Relaxed structures: Y5Ge3

In Y5Ge3, one Ge atom in 12 was replaced by Al or Sn. All runs used one cell of 32 atoms, in which the atoms and the lattice relaxed.

Y5Ge3 (P63/mcm), relaxed in r2SCAN:
{"group": "P6_3/mcm", "cell": {"a": 8.496, "c": 6.442}, "sites": [["Ge", "6g", 0, 0.3931, 0.75], ["Y", "4d", "1/3", "2/3", 0], ["Y", "6g", 0, 0.2429, 0.25]]}

Y5Ge3 (P63/mcm), relaxed in PBEsol:
{"group": "P6_3/mcm", "cell": {"a": 8.421, "c": 6.335}, "sites": [["Ge", "6g", 0, 0.3942, 0.75], ["Y", "4d", "1/3", "2/3", 0], ["Y", "6g", 0, 0.2425, 0.25]]}

Y5Ge3 (P63/mcm), relaxed in r2SCAN+rVV10:
{"group": "P6_3/mcm", "cell": {"a": 8.475, "c": 6.409}, "sites": [["Ge", "6g", 0, 0.3932, 0.75], ["Y", "4d", "1/3", "2/3", 0], ["Y", "6g", 0, 0.2428, 0.25]]}

Y5Ge3 (P63/mcm), relaxed in HSE06:
{"group": "P6_3/mcm", "cell": {"a": 8.492, "c": 6.43}, "sites": [["Ge", "6g", 0, 0.3938, 0.75], ["Y", "4d", "1/3", "2/3", 0], ["Y", "6g", 0, 0.2423, 0.25]]}

Y5Ge3 (P63/mcm), relaxed in HSEsol:
{"group": "P6_3/mcm", "cell": {"a": 8.425, "c": 6.361}, "sites": [["Ge", "6g", 0, 0.394, 0.75], ["Y", "4d", "1/3", "2/3", 0], ["Y", "6g", 0, 0.2423, 0.25]]}

Al substituting for Ge in Y5Ge3 (P63/mcm), 1 in 12, relaxed in r2SCAN:
{"group": "Amm2", "cell": {"a": 12.936, "b": 14.759, "c": 8.509}, "sites": [["Al", "2b", 0.5, 0, 0.5999], ["Ge", "2a", 0, 0, 0.6067], ["Ge", "4c", 0.2532, 0, 0.3952], ["Ge", "4d", 0, 0.1964, 0.1968], ["Ge", "4e", 0.5, 0.197, 0.1966], ["Ge", "8f", 0.248, 0.1966, 0.8038], ["Y", "2a", 0, 0, 0.2422], ["Y", "2b", 0.5, 0, 0.2377], ["Y", "4c", 0.2509, 0, 0.7584], ["Y", "4d", 0, 0.1217, 0.8786], ["Y", "4e", 0.5, 0.1215, 0.8786], ["Y", "8f", 0.1244, 0.1657, 0.5004], ["Y", "8f", 0.2484, 0.1214, 0.1223], ["Y", "8f", 0.3745, 0.1689, 0.4997]]}

Al substituting for Ge in Y5Ge3 (P63/mcm), 1 in 12, relaxed in PBEsol:
{"group": "Amm2", "cell": {"a": 12.712, "b": 14.63, "c": 8.435}, "sites": [["Al", "2b", 0.5, 0, 0.5989], ["Ge", "2a", 0, 0, 0.6059], ["Ge", "4c", 0.2537, 0, 0.3961], ["Ge", "4d", 0, 0.197, 0.1971], ["Ge", "4e", 0.5, 0.1974, 0.1976], ["Ge", "8f", 0.2479, 0.197, 0.8033], ["Y", "2a", 0, 0, 0.2419], ["Y", "2b", 0.5, 0, 0.2373], ["Y", "4c", 0.2498, 0, 0.7584], ["Y", "4d", 0, 0.1216, 0.8788], ["Y", "4e", 0.5, 0.1215, 0.8793], ["Y", "8f", 0.1245, 0.1656, 0.5002], ["Y", "8f", 0.2483, 0.1212, 0.1221], ["Y", "8f", 0.3742, 0.1695, 0.4998]]}

Al substituting for Ge in Y5Ge3 (P63/mcm), 1 in 12, relaxed in r2SCAN+rVV10:
{"group": "Amm2", "cell": {"a": 12.869, "b": 14.722, "c": 8.488}, "sites": [["Al", "2b", 0.5, 0, 0.5997], ["Ge", "2a", 0, 0, 0.6066], ["Ge", "4c", 0.2533, 0, 0.3953], ["Ge", "4d", 0, 0.1965, 0.1968], ["Ge", "4e", 0.5, 0.197, 0.1968], ["Ge", "8f", 0.2479, 0.1967, 0.8038], ["Y", "2a", 0, 0, 0.2422], ["Y", "2b", 0.5, 0, 0.2375], ["Y", "4c", 0.2507, 0, 0.7585], ["Y", "4d", 0, 0.1216, 0.8787], ["Y", "4e", 0.5, 0.1215, 0.8787], ["Y", "8f", 0.1244, 0.1657, 0.5004], ["Y", "8f", 0.2484, 0.1213, 0.1223], ["Y", "8f", 0.3744, 0.169, 0.4997]]}

Al substituting for Ge in Y5Ge3 (P63/mcm), 1 in 12, relaxed in HSE06:
{"group": "Amm2", "cell": {"a": 12.915, "b": 14.751, "c": 8.506}, "sites": [["Al", "2b", 0.5, 0, 0.5997], ["Ge", "2a", 0, 0, 0.6062], ["Ge", "4c", 0.2525, 0, 0.3957], ["Ge", "4d", 0, 0.1968, 0.1972], ["Ge", "4e", 0.5, 0.1974, 0.1968], ["Ge", "8f", 0.248, 0.1971, 0.8035], ["Y", "2a", 0, 0, 0.2419], ["Y", "2b", 0.5, 0, 0.2375], ["Y", "4c", 0.2506, 0, 0.759], ["Y", "4d", 0, 0.1214, 0.8791], ["Y", "4e", 0.5, 0.1211, 0.8787], ["Y", "8f", 0.1242, 0.1657, 0.5006], ["Y", "8f", 0.2484, 0.1211, 0.1219], ["Y", "8f", 0.3744, 0.1687, 0.4995]]}

Al substituting for Ge in Y5Ge3 (P63/mcm), 1 in 12, relaxed in HSEsol:
{"group": "Amm2", "cell": {"a": 12.774, "b": 14.637, "c": 8.44}, "sites": [["Al", "2b", 0.5, 0, 0.5993], ["Ge", "2a", 0, 0, 0.6061], ["Ge", "4c", 0.2527, 0, 0.3958], ["Ge", "4d", 0, 0.1968, 0.1972], ["Ge", "4e", 0.5, 0.1974, 0.197], ["Ge", "8f", 0.248, 0.197, 0.8034], ["Y", "2a", 0, 0, 0.242], ["Y", "2b", 0.5, 0, 0.2372], ["Y", "4c", 0.2502, 0, 0.7589], ["Y", "4d", 0, 0.1214, 0.8791], ["Y", "4e", 0.5, 0.1212, 0.8788], ["Y", "8f", 0.1242, 0.1657, 0.5005], ["Y", "8f", 0.2483, 0.1211, 0.122], ["Y", "8f", 0.3743, 0.169, 0.4995]]}

Sn substituting for Ge in Y5Ge3 (P63/mcm), 1 in 12, relaxed in r2SCAN:
{"group": "Amm2", "cell": {"a": 12.912, "b": 14.8, "c": 8.53}, "sites": [["Ge", "2a", 0, 0, 0.6079], ["Ge", "4c", 0.2513, 0, 0.3932], ["Ge", "4d", 0, 0.1962, 0.1962], ["Ge", "4e", 0.5, 0.1969, 0.1979], ["Ge", "8f", 0.2481, 0.1961, 0.8035], ["Sn", "2b", 0.5, 0, 0.6041], ["Y", "2a", 0, 0, 0.2427], ["Y", "2b", 0.5, 0, 0.2362], ["Y", "4c", 0.2495, 0, 0.7575], ["Y", "4d", 0, 0.1219, 0.8784], ["Y", "4e", 0.5, 0.1241, 0.8835], ["Y", "8f", 0.1244, 0.1654, 0.5005], ["Y", "8f", 0.2478, 0.1213, 0.1222], ["Y", "8f", 0.3732, 0.1714, 0.4977]]}

Sn substituting for Ge in Y5Ge3 (P63/mcm), 1 in 12, relaxed in PBEsol:
{"group": "Amm2", "cell": {"a": 12.694, "b": 14.665, "c": 8.453}, "sites": [["Ge", "2a", 0, 0, 0.6068], ["Ge", "4c", 0.2521, 0, 0.3946], ["Ge", "4d", 0, 0.1968, 0.1967], ["Ge", "4e", 0.5, 0.1974, 0.1987], ["Ge", "8f", 0.2478, 0.1965, 0.8028], ["Sn", "2b", 0.5, 0, 0.6029], ["Y", "2a", 0, 0, 0.2422], ["Y", "2b", 0.5, 0, 0.2357], ["Y", "4c", 0.2492, 0, 0.758], ["Y", "4d", 0, 0.1218, 0.8786], ["Y", "4e", 0.5, 0.1238, 0.8838], ["Y", "8f", 0.1244, 0.1652, 0.5003], ["Y", "8f", 0.2479, 0.1211, 0.122], ["Y", "8f", 0.3731, 0.1718, 0.4978]]}

Sn substituting for Ge in Y5Ge3 (P63/mcm), 1 in 12, relaxed in r2SCAN+rVV10:
{"group": "Amm2", "cell": {"a": 12.845, "b": 14.76, "c": 8.507}, "sites": [["Ge", "2a", 0, 0, 0.6077], ["Ge", "4c", 0.2515, 0, 0.3935], ["Ge", "4d", 0, 0.1963, 0.1963], ["Ge", "4e", 0.5, 0.197, 0.198], ["Ge", "8f", 0.248, 0.1962, 0.8034], ["Sn", "2b", 0.5, 0, 0.6039], ["Y", "2a", 0, 0, 0.2426], ["Y", "2b", 0.5, 0, 0.236], ["Y", "4c", 0.2494, 0, 0.7577], ["Y", "4d", 0, 0.1219, 0.8785], ["Y", "4e", 0.5, 0.124, 0.8835], ["Y", "8f", 0.1244, 0.1654, 0.5005], ["Y", "8f", 0.2478, 0.1212, 0.1221], ["Y", "8f", 0.3732, 0.1714, 0.4977]]}

Sn substituting for Ge in Y5Ge3 (P63/mcm), 1 in 12, relaxed in HSE06:
{"group": "Amm2", "cell": {"a": 12.887, "b": 14.788, "c": 8.524}, "sites": [["Ge", "2a", 0, 0, 0.6071], ["Ge", "4c", 0.2513, 0, 0.394], ["Ge", "4d", 0, 0.1966, 0.1966], ["Ge", "4e", 0.5, 0.1973, 0.1981], ["Ge", "8f", 0.2481, 0.1965, 0.8031], ["Sn", "2b", 0.5, 0, 0.6035], ["Y", "2a", 0, 0, 0.2421], ["Y", "2b", 0.5, 0, 0.236], ["Y", "4c", 0.2495, 0, 0.7581], ["Y", "4d", 0, 0.1216, 0.8788], ["Y", "4e", 0.5, 0.1236, 0.8837], ["Y", "8f", 0.1244, 0.1654, 0.5006], ["Y", "8f", 0.2479, 0.121, 0.1218], ["Y", "8f", 0.3733, 0.1713, 0.4976]]}

Sn substituting for Ge in Y5Ge3 (P63/mcm), 1 in 12, relaxed in HSEsol:
{"group": "Amm2", "cell": {"a": 12.748, "b": 14.671, "c": 8.457}, "sites": [["Ge", "2a", 0, 0, 0.607], ["Ge", "4c", 0.2515, 0, 0.3942], ["Ge", "4d", 0, 0.1967, 0.1966], ["Ge", "4e", 0.5, 0.1973, 0.1983], ["Ge", "8f", 0.248, 0.1966, 0.803], ["Sn", "2b", 0.5, 0, 0.6033], ["Y", "2a", 0, 0, 0.2421], ["Y", "2b", 0.5, 0, 0.236], ["Y", "4c", 0.2494, 0, 0.7582], ["Y", "4d", 0, 0.1216, 0.8788], ["Y", "4e", 0.5, 0.1236, 0.8837], ["Y", "8f", 0.1244, 0.1653, 0.5005], ["Y", "8f", 0.2479, 0.121, 0.1218], ["Y", "8f", 0.3732, 0.1714, 0.4977]]}
